Relaxed structures: TiFePt14

One point defect at a time was put into TiFePt14: Pt vacancy (site 4 of 5); Pt vacancy (site 5 of 5). The perfect cell has 32 atoms. Its lattice was held, and the atoms relaxed.

TiFePt14 (P4/mmm), spin-polarized, relaxed in r2SCAN:
{"group": "P4/mmm", "cell": {"a": 5.518, "c": 7.926}, "sites": [["Fe", "1c", 0.5, 0.5, 0], ["Pt", "1b", 0, 0, 0.5], ["Pt", "1d", 0.5, 0.5, 0.5], ["Pt", "2e", 0, 0.5, 0.5], ["Pt", "2f", 0, 0.5, 0], ["Pt", "8r", 0.2499, 0.2499, 0.2411], ["Ti", "1a", 0, 0, 0]]}

TiFePt14 (P4/mmm), spin-polarized, relaxed in PBEsol:
{"group": "P4/mmm", "cell": {"a": 5.489, "c": 7.859}, "sites": [["Fe", "1c", 0.5, 0.5, 0], ["Pt", "1b", 0, 0, 0.5], ["Pt", "1d", 0.5, 0.5, 0.5], ["Pt", "2e", 0, 0.5, 0.5], ["Pt", "2f", 0, 0.5, 0], ["Pt", "8r", 0.2501, 0.2501, 0.2416], ["Ti", "1a", 0, 0, 0]]}

A neutral Pt vacancy (site 4 of 5) in TiFePt14 (P4/mmm), 32-atom cell, spin-polarized, relaxed in r2SCAN:
{"group": "Fmmm", "cell": {"a": 11.036, "b": 11.036, "c": 15.852}, "sites": [["Fe", "8h", 0, 0.2434, 0], ["Pt", "4b", 0, 0, 0.5], ["Pt", "8c", 0, 0.25, 0.25], ["Pt", "8d", 0.25, 0, 0.25], ["Pt", "8e", 0.25, 0.25, 0], ["Pt", "8f", 0.25, 0.25, 0.25], ["Pt", "8i", 0, 0, 0.2489], ["Pt", "32p", 0.1218, 0.1218, 0.1173], ["Pt", "32p", 0.1261, 0.1261, 0.3791], ["Ti", "8g", 0.2432, 0, 0]]}

A neutral Pt vacancy (site 4 of 5) in TiFePt14 (P4/mmm), 32-atom cell, spin-polarized, relaxed in PBEsol:
{"group": "Fmmm", "cell": {"a": 10.979, "b": 10.979, "c": 15.717}, "sites": [["Fe", "8h", 0, 0.2445, 0], ["Pt", "4b", 0, 0, 0.5], ["Pt", "8c", 0, 0.25, 0.25], ["Pt", "8d", 0.25, 0, 0.25], ["Pt", "8e", 0.25, 0.25, 0], ["Pt", "8f", 0.25, 0.25, 0.25], ["Pt", "8i", 0, 0, 0.2489], ["Pt", "32p", 0.1218, 0.1221, 0.1176], ["Pt", "32p", 0.1259, 0.126, 0.3789], ["Ti", "8g", 0.2434, 0, 0]]}

A neutral Pt vacancy (site 5 of 5) in TiFePt14 (P4/mmm), 32-atom cell, spin-polarized, relaxed in r2SCAN:
31
Lattice="-5.5181 5.5181 0 -5.5181 -5.5181 0 5.5181 0 7.926" pbc="T T T"
Ti -5.496 -5.496 0.038
Fe -8.271 -2.753 0.006
Pt -5.47 -2.807 0.031
Fe -2.779 -2.779 0.039
Pt -8.325 0.048 0.031
Ti -5.516 0.002 0
Pt -2.767 0.004 0.025
Pt -5.514 2.751 0.025
Pt -4.137 -1.453 1.919
Pt -6.898 -1.38 1.87
Pt -1.384 -1.384 1.933
Pt -6.971 1.381 1.919
Pt -4.141 1.377 1.912
Pt -1.298 1.371 1.919
Pt -4.147 4.22 1.919
Pt -5.511 -2.77 3.927
Pt -2.802 -2.802 3.916
Pt -8.288 0.007 3.927
Pt -2.757 0 3.943
Pt 0.035 0.035 3.919
Pt -5.518 2.761 3.943
Pt -5.531 -0.013 3.956
Pt -2.744 2.774 3.962
Pt -1.384 -4.124 6.017
Pt -4.124 -1.384 6.017
Pt -1.382 -1.382 5.985
Pt 1.367 -1.375 6.02
Pt -4.14 1.378 6.004
Pt -1.375 1.367 6.02
Pt 1.381 1.381 6.001
Pt -1.371 4.147 6.058

A neutral Pt vacancy (site 5 of 5) in TiFePt14 (P4/mmm), 32-atom cell, spin-polarized, relaxed in PBEsol:
31
Lattice="-5.4895 5.4895 0 -5.4895 -5.4895 0 5.4895 0 7.8587" pbc="T T T"
Ti -5.467 -5.467 0.037
Pt -5.448 -2.786 0.029
Fe -2.763 -2.763 0.032
Fe -8.228 -2.739 0.007
Pt -8.275 0.042 0.029
Pt -2.752 0.006 0.023
Pt -5.484 2.738 0.023
Pt -6.863 -1.374 1.865
Pt -4.113 -1.442 1.906
Pt -1.375 -1.375 1.915
Pt -6.932 1.376 1.906
Pt -4.12 1.369 1.905
Pt -1.302 1.368 1.907
Pt -4.121 4.188 1.907
Pt -2.758 -5.48 3.895
Pt -5.48 -2.758 3.895
Pt -2.784 -2.784 3.883
Pt -5.502 -0.012 3.922
Pt -2.742 -0.003 3.913
Pt 0.031 0.031 3.888
Pt -5.493 2.748 3.913
Pt -2.731 2.759 3.928
Pt -1.376 -1.376 5.939
Pt 1.375 1.375 5.948
Pt -1.377 -4.105 5.959
Pt -4.105 -1.377 5.959
Pt 1.364 -1.37 5.963
Pt -4.117 1.373 5.953
Pt -1.37 1.364 5.963
Pt -1.366 4.124 5.998
Ti 0 0 7.857
